Relaxed structures: GaAlPSb

In GaAlPSb, every Ga atom was replaced by B or In. Each began in the structure of GaAlPSb, and the atoms and the lattice relaxed within its symmetry.

GaAlPSb (P3m1), relaxed in PBEsol (VASP):
{"group": "P3m1", "cell": {"a": 4.077, "c": 6.745}, "sites": [["Al", "1a", 0, 0, 0.476], ["Ga", "1c", "2/3", "1/3", 0.0251], ["P", "1c", "2/3", "1/3", 0.3764], ["Sb", "1a", 0, 0, 0.8723]]}

InAlPSb (P3m1), relaxed in PBEsol (VASP):
{"group": "P3m1", "cell": {"a": 4.203, "c": 7.043}, "sites": [["Al", "1a", 0, 0, 0.4768], ["In", "1c", "2/3", "1/3", 0.0283], ["P", "1c", "2/3", "1/3", 0.3901], ["Sb", "1a", 0, 0, 0.8546]]}

InAlPSb (P3m1), held on the lattice of GaAlPSb, relaxed in PBEsol (VASP):
{"group": "P3m1", "cell": {"a": 4.077, "c": 6.744}, "sites": [["Al", "1a", 0, 0, 0.4698], ["In", "1c", "2/3", "1/3", 0.032], ["P", "1c", "2/3", "1/3", 0.3973], ["Sb", "1a", 0, 0, 0.8507]]}
